Relaxed structures: AuIn2

The outermost plane of In on both faces of a (111) film of AuIn2 was replaced by Al, Si or Sn. The film has 9 atoms in its cell. They relaxed, at the in-plane lattice that an earlier step gave it.

A (111) film of AuIn2, about 11 Å thick, relaxed in PBEsol (GPAW):
9
Lattice="4.6224 0 0 -2.3112 4.0031 0 0 0 22.4337" pbc="T T F"
In 0 0 6.522
Au 2.311 1.334 7.422
In 0 2.669 8.362
In 2.311 1.334 10.255
Au 0 2.669 11.217
In 0 0 12.179
In 0 2.669 14.072
Au 0 0 15.012
In 2.311 1.334 15.911

A (111) film of AuIn2, about 11 Å thick, relaxed in LDA (VASP):
9
Lattice="4.6224 0 0 -2.3112 4.0031 0 0 0 22.4337" pbc="T T F"
In 0 0 6.668
Au 2.311 1.334 7.502
In 0 2.669 8.39
In 2.311 1.334 10.299
Au 0 2.669 11.217
In 0 0 12.135
In 0 2.669 14.044
Au 0 0 14.931
In 2.311 1.334 15.765

A (111) film of AuIn2, about 11 Å thick, with Al for the outermost In, relaxed in PBEsol (GPAW):
9
Lattice="4.6224 0 0 -2.3112 4.0031 0 0 0 22.5371" pbc="T T F"
Al 0 0 6.974
Au 2.311 1.334 7.445
In 0 2.669 8.382
In 2.311 1.334 10.322
Au 0 2.669 11.269
In 0 0 12.215
In 0 2.669 14.155
Au 0 0 15.092
Al 2.311 1.334 15.563

A (111) film of AuIn2, about 11 Å thick, with Al for the outermost In, relaxed in LDA (VASP):
9
Lattice="4.6224 0 0 -2.3112 4.0031 0 0 0 22.5371" pbc="T T F"
Al 0 0 7.074
Au 2.311 1.334 7.544
In 0 2.669 8.409
In 2.311 1.334 10.371
Au 0 2.669 11.269
In 0 0 12.166
In 0 2.669 14.128
Au 0 0 14.993
Al 2.311 1.334 15.463

A (111) film of AuIn2, about 11 Å thick, with Si for the outermost In, relaxed in PBEsol (GPAW):
9
Lattice="4.6224 0 0 -2.3112 4.0031 0 0 0 22.5371" pbc="T T F"
Si 0 0 6.854
Au 2.311 1.334 7.445
In 0 2.669 8.387
In 2.311 1.334 10.319
Au 0 2.669 11.269
In 0 0 12.218
In 0 2.669 14.15
Au 0 0 15.092
Si 2.311 1.334 15.683

A (111) film of AuIn2, about 11 Å thick, with Si for the outermost In, relaxed in LDA (VASP):
9
Lattice="4.6224 0 0 -2.3112 4.0031 0 0 0 22.5371" pbc="T T F"
Si 0 0 6.926
Au 2.311 1.334 7.528
In 0 2.669 8.42
In 2.311 1.334 10.356
Au 0 2.669 11.269
In 0 0 12.181
In 0 2.669 14.117
Au 0 0 15.009
Si 2.311 1.334 15.611

A (111) film of AuIn2, about 11 Å thick, with Sn for the outermost In, relaxed in PBEsol (GPAW):
9
Lattice="4.6224 0 0 -2.3112 4.0031 0 0 0 22.5371" pbc="T T F"
Sn 0 0 6.531
Au 2.311 1.334 7.469
In 0 2.669 8.419
In 2.311 1.334 10.306
Au 0 2.669 11.269
In 0 0 12.231
In 0 2.669 14.118
Au 0 0 15.068
Sn 2.311 1.334 16.006

A (111) film of AuIn2, about 11 Å thick, with Sn for the outermost In, relaxed in LDA (VASP):
9
Lattice="4.6224 0 0 -2.3112 4.0031 0 0 0 22.5371" pbc="T T F"
Sn 0 0 6.619
Au 2.311 1.334 7.536
In 0 2.669 8.447
In 2.311 1.334 10.344
Au 0 2.669 11.269
In 0 0 12.193
In 0 2.669 14.09
Au 0 0 15.001
Sn 2.311 1.334 15.918
